Relaxed structures: YRuGa3

In YRuGa3, one Ga atom in 18 (10-fold site) was replaced by Zn or In. All runs used one cell of 30 atoms, in which the atoms and the lattice relaxed.

YRuGa3 (Pm-3m), relaxed in HISS:
{"group": "Pm-3m", "cell": {"a": 6.358}, "sites": [["Ga", "1b", 0.5, 0.5, 0.5], ["Ga", "8g", 0.2084, 0.2084, 0.2084], ["Ru", "3d", 0, 0, 0.5], ["Y", "3c", 0, 0.5, 0.5]]}

Zn substituting for Ga (10-fold site) in YRuGa3 (Pm-3m), 1 in 18, relaxed in r2SCAN:
{"group": "R3m", "cell": {"a": 9.04, "c": 22.092}, "sites": [["Ga", "3a", 0, 0, 0.2486], ["Ga", "3a", 0, 0, 0.3944], ["Ga", "3a", 0, 0, 0.6028], ["Ga", "3a", 0, 0, 0.7506], ["Ga", "3a", 0, 0, 0.8964], ["Ga", "9b", 0.0513, 0.5257, 0.6315], ["Ga", "9b", 0.0579, 0.5289, 0.1326], ["Ga", "9b", 0.1919, 0.3838, 0.2016], ["Ga", "9b", 0.1983, 0.3966, 0.7017], ["Ru", "9b", 0.1667, 0.3334, 0.5836], ["Ru", "9b", 0.169, 0.3381, 0.083], ["Y", "9b", 0.0032, 0.5016, 0.4988], ["Y", "9b", 0.1696, 0.3393, 0.3346], ["Zn", "3a", 0, 0, 0.1047]]}

Zn substituting for Ga (10-fold site) in YRuGa3 (Pm-3m), 1 in 18, relaxed in PBEsol:
{"group": "R3m", "cell": {"a": 8.977, "c": 21.938}, "sites": [["Ga", "3a", 0, 0, 0.2486], ["Ga", "3a", 0, 0, 0.3929], ["Ga", "3a", 0, 0, 0.6031], ["Ga", "3a", 0, 0, 0.7507], ["Ga", "3a", 0, 0, 0.8962], ["Ga", "9b", 0.0476, 0.5238, 0.631], ["Ga", "9b", 0.0571, 0.5286, 0.1325], ["Ga", "9b", 0.1903, 0.3807, 0.2021], ["Ga", "9b", 0.1983, 0.3966, 0.7017], ["Ru", "9b", 0.1667, 0.3333, 0.5836], ["Ru", "9b", 0.1689, 0.3377, 0.083], ["Y", "9b", 0.0045, 0.5023, 0.4984], ["Y", "9b", 0.1705, 0.341, 0.335], ["Zn", "3a", 0, 0, 0.1062]]}

Zn substituting for Ga (10-fold site) in YRuGa3 (Pm-3m), 1 in 18, relaxed in HSE06:
{"group": "R3m", "cell": {"a": 9.036, "c": 22.078}, "sites": [["Ga", "3a", 0, 0, 0.2483], ["Ga", "3a", 0, 0, 0.3939], ["Ga", "3a", 0, 0, 0.6028], ["Ga", "3a", 0, 0, 0.7504], ["Ga", "3a", 0, 0, 0.8968], ["Ga", "9b", 0.0494, 0.5247, 0.6314], ["Ga", "9b", 0.058, 0.529, 0.1325], ["Ga", "9b", 0.1909, 0.3818, 0.2017], ["Ga", "9b", 0.1983, 0.3966, 0.7018], ["Ru", "9b", 0.1667, 0.3335, 0.5836], ["Ru", "9b", 0.1695, 0.339, 0.0828], ["Y", "9b", 0.0055, 0.5028, 0.4985], ["Y", "9b", 0.1703, 0.3406, 0.3349], ["Zn", "3a", 0, 0, 0.1063]]}

Zn substituting for Ga (10-fold site) in YRuGa3 (Pm-3m), 1 in 18, relaxed in HISS:
{"group": "R3m", "cell": {"a": 9.0, "c": 21.986}, "sites": [["Ga", "3a", 0, 0, 0.2481], ["Ga", "3a", 0, 0, 0.3948], ["Ga", "3a", 0, 0, 0.6025], ["Ga", "3a", 0, 0, 0.7502], ["Ga", "3a", 0, 0, 0.8972], ["Ga", "9b", 0.0511, 0.5256, 0.6317], ["Ga", "9b", 0.059, 0.5295, 0.1327], ["Ga", "9b", 0.1917, 0.3835, 0.2015], ["Ga", "9b", 0.1988, 0.3976, 0.7017], ["Ru", "9b", 0.1667, 0.3335, 0.5835], ["Ru", "9b", 0.1696, 0.3392, 0.0828], ["Y", "9b", 0.0053, 0.5027, 0.4986], ["Y", "9b", 0.1699, 0.3398, 0.3348], ["Zn", "3a", 0, 0, 0.1059]]}

In substituting for Ga (10-fold site) in YRuGa3 (Pm-3m), 1 in 18, relaxed in r2SCAN:
{"group": "R3m", "cell": {"a": 9.094, "c": 22.135}, "sites": [["Ga", "3a", 0, 0, 0.2493], ["Ga", "3a", 0, 0, 0.3931], ["Ga", "3a", 0, 0, 0.6015], ["Ga", "3a", 0, 0, 0.7462], ["Ga", "3a", 0, 0, 0.9024], ["Ga", "9b", 0.0533, 0.5266, 0.633], ["Ga", "9b", 0.0628, 0.5314, 0.1317], ["Ga", "9b", 0.1912, 0.3823, 0.2005], ["Ga", "9b", 0.1925, 0.385, 0.7017], ["In", "3a", 0, 0, 0.1131], ["Ru", "9b", 0.0003, 0.5002, 0.2497], ["Ru", "9b", 0.1704, 0.3407, 0.082], ["Y", "9b", 0.0221, 0.511, 0.4996], ["Y", "9b", 0.1686, 0.3372, 0.3332]]}

In substituting for Ga (10-fold site) in YRuGa3 (Pm-3m), 1 in 18, relaxed in PBEsol:
{"group": "R3m", "cell": {"a": 9.029, "c": 21.982}, "sites": [["Ga", "3a", 0, 0, 0.2506], ["Ga", "3a", 0, 0, 0.3915], ["Ga", "3a", 0, 0, 0.6015], ["Ga", "3a", 0, 0, 0.7465], ["Ga", "3a", 0, 0, 0.9024], ["Ga", "9b", 0.0489, 0.5245, 0.6322], ["Ga", "9b", 0.0625, 0.5312, 0.1317], ["Ga", "9b", 0.1893, 0.3786, 0.201], ["Ga", "9b", 0.193, 0.3861, 0.7016], ["In", "3a", 0, 0, 0.1146], ["Ru", "9b", 0.0005, 0.5003, 0.2497], ["Ru", "9b", 0.1699, 0.3398, 0.082], ["Y", "9b", 0.0238, 0.5119, 0.499], ["Y", "9b", 0.1699, 0.3398, 0.3338]]}

In substituting for Ga (10-fold site) in YRuGa3 (Pm-3m), 1 in 18, relaxed in HSE06:
{"group": "R3m", "cell": {"a": 9.086, "c": 22.121}, "sites": [["Ga", "3a", 0, 0, 0.2495], ["Ga", "3a", 0, 0, 0.3925], ["Ga", "3a", 0, 0, 0.6016], ["Ga", "3a", 0, 0, 0.7467], ["Ga", "3a", 0, 0, 0.902], ["Ga", "9b", 0.0517, 0.5258, 0.6329], ["Ga", "9b", 0.062, 0.531, 0.1315], ["Ga", "9b", 0.1907, 0.3814, 0.2006], ["Ga", "9b", 0.1922, 0.3845, 0.7019], ["In", "3a", 0, 0, 0.113], ["Ru", "9b", 0.1667, 0.3334, 0.583], ["Ru", "9b", 0.1706, 0.3412, 0.082], ["Y", "9b", 0.0214, 0.5107, 0.4998], ["Y", "9b", 0.1691, 0.3382, 0.3332]]}

In substituting for Ga (10-fold site) in YRuGa3 (Pm-3m), 1 in 18, relaxed in HISS:
{"group": "R3m", "cell": {"a": 9.048, "c": 22.031}, "sites": [["Ga", "3a", 0, 0, 0.2492], ["Ga", "3a", 0, 0, 0.3931], ["Ga", "3a", 0, 0, 0.6013], ["Ga", "3a", 0, 0, 0.7466], ["Ga", "3a", 0, 0, 0.9022], ["Ga", "9b", 0.0534, 0.5267, 0.6332], ["Ga", "9b", 0.0626, 0.5313, 0.1315], ["Ga", "9b", 0.1915, 0.383, 0.2003], ["Ga", "9b", 0.1923, 0.3846, 0.7019], ["In", "3a", 0, 0, 0.1127], ["Ru", "9b", 0.0001, 0.5001, 0.2496], ["Ru", "9b", 0.1707, 0.3415, 0.0821], ["Y", "9b", 0.021, 0.5105, 0.5], ["Y", "9b", 0.1688, 0.3375, 0.333]]}
